Computed properties of Au2AlBC2 (P-6m2)

This crystal was built from Li2GaBC2 (P-6m2; itself made from LiBC by substitution) by replacing Li by Na, then replacing Ga by Al, then replacing Na by Au.

The geometry is from PBEsol (Quantum ESPRESSO, 50 Ry cutoff) under symmetry constraints. Single-point runs followed with MS2 (VASP).

Computing times, on virtual CPUs of a shared server
Method | k-points | One run
PBEsol (Quantum ESPRESSO) | 13×13×4 | 2.8 min on 1 CPU
MS2 (VASP) | 13×13×4 | not given
One run is the wall time to compute the 6-atom cell from scratch, at fixed geometry with those k-points, plus any analysis of its bands, orbitals and charges, which differs between methods.

A machine-learned potential finds that this structure, once disturbed, distorts and gains at least 438 meV per atom. The density of states is a broadened average over interpolated bands, and can be 20% or more from the value at the Fermi level itself. The formation energy's elemental references include diamond-cubic C.

data_Au2AlBC2
_symmetry_space_group_name_H-M 'P-6m2'
_symmetry_Int_Tables_number 187
_cell_length_a 3.068
_cell_length_b 3.068
_cell_length_c 9.045
_cell_angle_alpha 90
_cell_angle_beta 90
_cell_angle_gamma 120
loop_
_atom_site_label
_atom_site_fract_x
_atom_site_fract_y
_atom_site_fract_z
Au1 0.6667 0.3333 0.2448
B1 0 0 0
C1 0 0 0.5
C2 0.3333 0.6667 0
Al1 0.3333 0.6667 0.5

In PBEsol it is unstable against its elements.

Method | Formation energy (eV/atom) | Volume per atom (Å³) | Density of states at E_F (states/eV per atom)
PBEsol | 0.923 | 12.29 | 0.27
MS2 | n/a | n/a | 0.18

It has no band gap in PBEsol. The machine-learned potential MACE-MPA-0 has no result, as it relaxes the crystal to another structure.